Relaxed structures: Mg4Ta2O9

Biaxial strain was applied to Mg4Ta2O9 in the (0001) plane. Positive strain is tensile. The atoms and the rest of the lattice relaxed, so that the only stress is the imposed one.

Mg4Ta2O9 (P-3c1), -1.5% biaxial strain in the (0001) plane, relaxed in HSE06 (VASP):
{"group": "P-3c1", "cell": {"a": 5.076, "c": 14.156}, "sites": [["Mg", "4d", "1/3", "2/3", 0.0152], ["Mg", "4d", "1/3", "2/3", 0.3102], ["O", "6f", 0, 0.29, 0.25], ["O", "12g", 0.0277, 0.3479, 0.9151], ["Ta", "4c", 0, 0, 0.1436]]}

Mg4Ta2O9 (P-3c1), -1.5% biaxial strain in the (0001) plane, relaxed in PBEsol (VASP):
{"group": "P-3c1", "cell": {"a": 5.082, "c": 14.151}, "sites": [["Mg", "4d", "1/3", "2/3", 0.0156], ["Mg", "4d", "1/3", "2/3", 0.3104], ["O", "6f", 0, 0.2907, 0.25], ["O", "12g", 0.0282, 0.3492, 0.9154], ["Ta", "4c", 0, 0, 0.1436]]}

Mg4Ta2O9 (P-3c1), -1.5% biaxial strain in the (0001) plane, relaxed in r2SCAN (VASP):
{"group": "P-3c1", "cell": {"a": 5.074, "c": 14.156}, "sites": [["Mg", "4d", "1/3", "2/3", 0.0151], ["Mg", "4d", "1/3", "2/3", 0.3106], ["O", "6f", 0, 0.2917, 0.25], ["O", "12g", 0.0276, 0.3493, 0.9155], ["Ta", "4c", 0, 0, 0.1433]]}

Mg4Ta2O9 (P-3c1), -0.75% biaxial strain in the (0001) plane, relaxed in HSE06 (VASP):
{"group": "P-3c1", "cell": {"a": 5.115, "c": 14.091}, "sites": [["Mg", "4d", "1/3", "2/3", 0.0157], ["Mg", "4d", "1/3", "2/3", 0.3098], ["O", "6f", 0, 0.2888, 0.25], ["O", "12g", 0.0282, 0.3471, 0.9152], ["Ta", "4c", 0, 0, 0.1432]]}

Mg4Ta2O9 (P-3c1), -0.75% biaxial strain in the (0001) plane, relaxed in PBEsol (VASP):
{"group": "P-3c1", "cell": {"a": 5.12, "c": 14.081}, "sites": [["Mg", "4d", "1/3", "2/3", 0.0161], ["Mg", "4d", "1/3", "2/3", 0.3099], ["O", "6f", 0, 0.2895, 0.25], ["O", "12g", 0.0288, 0.3485, 0.9154], ["Ta", "4c", 0, 0, 0.1432]]}

Mg4Ta2O9 (P-3c1), -0.75% biaxial strain in the (0001) plane, relaxed in r2SCAN (VASP):
{"group": "P-3c1", "cell": {"a": 5.113, "c": 14.09}, "sites": [["Mg", "4d", "1/3", "2/3", 0.0156], ["Mg", "4d", "1/3", "2/3", 0.3101], ["O", "6f", 0, 0.2905, 0.25], ["O", "12g", 0.0282, 0.3486, 0.9155], ["Ta", "4c", 0, 0, 0.1429]]}

Mg4Ta2O9 (P-3c1), +0.75% biaxial strain in the (0001) plane, relaxed in HSE06 (VASP):
{"group": "P-3c1", "cell": {"a": 5.192, "c": 13.967}, "sites": [["Mg", "4d", "1/3", "2/3", 0.0165], ["Mg", "4d", "1/3", "2/3", 0.3089], ["O", "6f", 0, 0.2865, 0.25], ["O", "12g", 0.0292, 0.3455, 0.9152], ["Ta", "4c", 0, 0, 0.1424]]}

Mg4Ta2O9 (P-3c1), +0.75% biaxial strain in the (0001) plane, relaxed in PBEsol (VASP):
{"group": "P-3c1", "cell": {"a": 5.198, "c": 13.948}, "sites": [["Mg", "4d", "1/3", "2/3", 0.017], ["Mg", "4d", "1/3", "2/3", 0.309], ["O", "6f", 0, 0.2872, 0.25], ["O", "12g", 0.0299, 0.347, 0.9155], ["Ta", "4c", 0, 0, 0.1423]]}

Mg4Ta2O9 (P-3c1), +0.75% biaxial strain in the (0001) plane, relaxed in r2SCAN (VASP):
{"group": "P-3c1", "cell": {"a": 5.19, "c": 13.964}, "sites": [["Mg", "4d", "1/3", "2/3", 0.0165], ["Mg", "4d", "1/3", "2/3", 0.3092], ["O", "6f", 0, 0.2882, 0.25], ["O", "12g", 0.0293, 0.3471, 0.9156], ["Ta", "4c", 0, 0, 0.1422]]}

Mg4Ta2O9 (P-3c1), +1.5% biaxial strain in the (0001) plane, relaxed in HSE06 (VASP):
{"group": "P-3c1", "cell": {"a": 5.231, "c": 13.908}, "sites": [["Mg", "4d", "1/3", "2/3", 0.0169], ["Mg", "4d", "1/3", "2/3", 0.3084], ["O", "6f", 0, 0.2853, 0.25], ["O", "12g", 0.0297, 0.3447, 0.9153], ["Ta", "4c", 0, 0, 0.1421]]}

Mg4Ta2O9 (P-3c1), +1.5% biaxial strain in the (0001) plane, relaxed in PBEsol (VASP):
{"group": "P-3c1", "cell": {"a": 5.237, "c": 13.885}, "sites": [["Mg", "4d", "1/3", "2/3", 0.0175], ["Mg", "4d", "1/3", "2/3", 0.3085], ["O", "6f", 0, 0.286, 0.25], ["O", "12g", 0.0303, 0.3462, 0.9155], ["Ta", "4c", 0, 0, 0.142]]}

Mg4Ta2O9 (P-3c1), +1.5% biaxial strain in the (0001) plane, relaxed in r2SCAN (VASP):
{"group": "P-3c1", "cell": {"a": 5.229, "c": 13.904}, "sites": [["Mg", "4d", "1/3", "2/3", 0.0169], ["Mg", "4d", "1/3", "2/3", 0.3088], ["O", "6f", 0, 0.287, 0.25], ["O", "12g", 0.0298, 0.3463, 0.9156], ["Ta", "4c", 0, 0, 0.1418]]}

Mg4Ta2O9 (P-3c1), +1.5% biaxial strain in the (0001) plane, other dimensions held, relaxed in HSE06 (VASP):
{"group": "P-3c1", "cell": {"a": 5.231, "c": 14.028}, "sites": [["Mg", "4d", "1/3", "2/3", 0.0166], ["Mg", "4d", "1/3", "2/3", 0.3085], ["O", "6f", 0, 0.2853, 0.25], ["O", "12g", 0.0296, 0.3439, 0.9151], ["Ta", "4c", 0, 0, 0.1425]]}

Mg4Ta2O9 (P-3c1), +1.5% biaxial strain in the (0001) plane, other dimensions held, relaxed in PBEsol (VASP):
{"group": "P-3c1", "cell": {"a": 5.237, "c": 14.013}, "sites": [["Mg", "4d", "1/3", "2/3", 0.0171], ["Mg", "4d", "1/3", "2/3", 0.3086], ["O", "6f", 0, 0.2859, 0.25], ["O", "12g", 0.0302, 0.3454, 0.9153], ["Ta", "4c", 0, 0, 0.1425]]}

Mg4Ta2O9 (P-3c1), +1.5% biaxial strain in the (0001) plane, other dimensions held, relaxed in r2SCAN (VASP):
{"group": "P-3c1", "cell": {"a": 5.229, "c": 14.026}, "sites": [["Mg", "4d", "1/3", "2/3", 0.0166], ["Mg", "4d", "1/3", "2/3", 0.3088], ["O", "6f", 0, 0.287, 0.25], ["O", "12g", 0.0296, 0.3456, 0.9154], ["Ta", "4c", 0, 0, 0.1423]]}
